Triclinic Na2Ga2Si3GeO12 from first principles

Na2Ga2Si3GeO12 was derived from NaGaSi2O6 (C2/c) by replacing 25% of the Si by Ge in an ordered pattern.

Structure relaxed by PBEsol in the program VASP. Also run on that structure: the hybrid HSE06@PBE (GPAW). Relaxed separately: the machine-learned potential MACE-MPA-0.

Computing times, on virtual CPUs of a shared server
Method | k-points | One run
PBEsol (VASP) | 3×3×4 | not given
HSE06@PBE (GPAW) | 2×2×2 | 2.7 min on 4 CPUs
MACE-MPA-0 | n/a | under 1 s on 1 CPU
One run is the wall time to compute the 20-atom cell from scratch, at fixed geometry with those k-points, plus any analysis of its bands, orbitals and charges, which differs between methods.

The HSE06@PBE k-mesh misses a band edge, which was reached by a step of 0.08 eV along the PBEsol bands.

The crystal is triclinic (P1). Its primitive cell in extended XYZ format, in Å:
20
Lattice="4.8316 -4.3626 0.0045 4.8611 4.3951 0.0236 -1.6278 0.0055 5.0808" pbc="T T T"
O 4.675 0.077 5.051
O 2.704 0.112 2.499
O 3.488 -0.19 0.031
O 5.511 -0.028 2.521
O 5.063 2.291 3.589
O 2.159 2.397 4.197
O 2.921 -2.304 1.543
O 5.865 -2.252 1.081
O 8.011 -0.691 1.884
O 0.881 -0.649 0.672
O -0.051 0.695 3.195
O 7.197 0.747 4.442
Na 4.467 1.762 1.306
Na 3.571 -1.715 3.838
Ge 1.633 0.844 3.682
Si 6.441 -0.778 1.388
Si 5.628 0.825 3.934
Si 2.453 -0.816 1.145
Ga 4.395 -3.505 1.261
Ga 3.638 3.556 3.832

At 0 K, MACE-MPA-0 finds no imaginary vibration in a supercell of 40 atoms.

Property | Method and value
Band gap (eV) | PBEsol gives 3.89, HSE06@PBE gives 5.79
Formation energy (eV/atom) | PBEsol gives −2.377, MACE-MPA-0 gives −2.431
Volume per atom (Å³) | PBEsol gives 10.79, MACE-MPA-0 gives 11.18
Bulk modulus (GPa) | MACE-MPA-0 gives 107

In PBEsol the gap is indirect; the valence edge is mainly O p.